Relaxed structures: BeBr2

One point defect at a time was put into BeBr2: Br vacancy; Be interstitial; F interstitial. The perfect cell has 30 atoms. Its lattice was held, and the atoms relaxed.

A neutral Be interstitial in BeBr2 (Ibam), 30-atom cell, relaxed in r2SCAN+D3(BJ):
31
Lattice="-2.7615 -5.2094 8.2818 -2.7615 5.2094 8.2818 -8.2845 -5.2094 -2.7606" pbc="T T T"
Be -8.146 -5.244 -1.193
Br -9.223 -3.91 0.191
Be -7.764 -4.815 1.612
Be -9.289 -5.848 2.647
Br -4.195 -0.847 2.554
Br -6.427 -3.602 2.777
Be -7.857 -4.832 3.818
Be -5.47 0.184 4.009
Br -7.22 -6.437 5.198
Br -9.328 -3.866 5.181
Br -6.57 -1.1 5.406
Br -9.871 -9.323 5.535
Br -2.478 -1.879 5.456
Br -4.368 1.419 5.464
Br -4.234 -4.644 5.658
Be -8.28 -5.145 6.615
Be -5.466 0.116 6.851
Br -7.074 -3.911 7.986
Br -9.472 -6.255 8.068
Br -4.277 -1.069 8.26
Br -6.718 1.234 8.258
Br -9.655 -1.102 8.527
Br -3.811 3.82 8.603
Be -8.273 -5.027 9.444
Be -5.565 -0.024 9.652
Br -9.528 -3.935 10.889
Br -6.676 -1.411 10.943
Br -12.535 -6.506 11.081
Br -4.501 1.123 11.156
Be -5.603 -0.251 12.465
Be -5.524 -0.262 15.315

A neutral Be interstitial in BeBr2 (Ibam), 30-atom cell, relaxed in PBE+D3(BJ):
31
Lattice="-2.7604 -5.2244 8.2512 -2.7604 5.2244 8.2512 -8.2812 -5.2244 -2.7504" pbc="T T T"
Be -8.142 -5.257 -1.181
Br -9.231 -3.926 0.2
Be -7.761 -4.825 1.61
Br -4.194 -0.857 2.543
Be -9.282 -5.851 2.632
Br -6.428 -3.603 2.772
Be -7.859 -4.846 3.803
Be -5.471 0.181 3.992
Br -7.205 -6.449 5.172
Br -9.343 -3.89 5.154
Br -2.463 -1.887 5.427
Br -6.583 -1.099 5.384
Br -4.363 1.415 5.441
Br -9.863 -9.345 5.52
Br -4.229 -4.642 5.639
Be -8.279 -5.162 6.584
Be -5.465 0.112 6.824
Br -9.47 -6.281 8.033
Br -7.077 -3.92 7.951
Br -4.273 -1.081 8.222
Br -6.712 1.236 8.232
Br -9.646 -1.099 8.506
Br -3.81 3.834 8.578
Be -8.273 -5.046 9.405
Be -5.557 -0.028 9.616
Br -9.527 -3.948 10.843
Br -6.675 -1.412 10.905
Br -12.531 -6.526 11.047
Br -4.481 1.117 11.117
Be -5.598 -0.248 12.421
Be -5.521 -0.256 15.264

A neutral F interstitial in BeBr2 (Ibam), 30-atom cell, spin-polarized, relaxed in r2SCAN+D3(BJ):
31
Lattice="-2.7615 -5.2094 8.2818 -2.7615 5.2094 8.2818 -8.2845 -5.2094 -2.7606" pbc="T T T"
Be -7.602 -4.68 -1.068
F -6.805 -3.84 -0.027
Be -7.59 -4.633 1.054
Br -4.38 -1.214 2.666
Br -1.276 0.966 2.744
Br -9.701 -6.481 2.962
Br -7.076 -4.037 2.996
Be -8.482 -5.267 4.185
Be -5.455 -0.045 4.154
Br -9.853 -9.359 5.255
Br -4.083 -4.116 5.468
Br -9.541 -3.884 5.528
Br -6.623 -1.255 5.537
Br -4.111 1.04 5.525
Br -7.3 -6.447 5.635
Be -8.394 -5.076 6.944
Be -5.365 -0.115 6.917
Br -4.148 3.813 8.069
Br -6.578 1.146 8.199
Br -7.077 -3.945 8.286
Br -9.93 -1.385 8.32
Br -9.695 -6.073 8.369
Br -4.228 -1.288 8.352
Be -8.32 -5.063 9.7
Be -5.48 -0.046 9.652
Br -12.689 -6.51 10.929
Br -6.76 -1.243 10.953
Br -4.426 1.237 11.059
Br -9.404 -3.896 11.203
Be -5.607 -0.041 12.371
Be -5.703 -0.209 15.111

A neutral F interstitial in BeBr2 (Ibam), 30-atom cell, spin-polarized, relaxed in PBE+D3(BJ):
31
Lattice="-2.7604 -5.2244 8.2512 -2.7604 5.2244 8.2512 -8.2812 -5.2244 -2.7504" pbc="T T T"
Be -7.613 -4.695 -1.072
F -6.798 -3.844 -0.029
Be -7.597 -4.658 1.052
Br -4.383 -1.22 2.655
Br -1.283 0.965 2.74
Br -9.682 -6.512 2.944
Br -7.064 -4.063 2.995
Be -5.453 -0.04 4.141
Be -8.473 -5.297 4.174
Br -9.853 -9.378 5.218
Br -4.099 -4.141 5.446
Br -9.539 -3.901 5.504
Br -6.628 -1.249 5.522
Br -4.105 1.048 5.497
Br -7.291 -6.471 5.631
Be -8.393 -5.091 6.923
Be -5.355 -0.105 6.887
Br -4.133 3.829 8.063
Br -6.561 1.167 8.168
Br -9.705 -6.082 8.343
Br -7.073 -3.954 8.258
Br -9.926 -1.388 8.273
Br -4.216 -1.285 8.319
Be -5.471 -0.042 9.613
Be -8.321 -5.075 9.668
Br -12.685 -6.536 10.884
Br -6.763 -1.244 10.899
Br -4.42 1.241 11.027
Br -9.403 -3.9 11.165
Be -5.61 -0.049 12.322
Be -5.702 -0.213 15.049
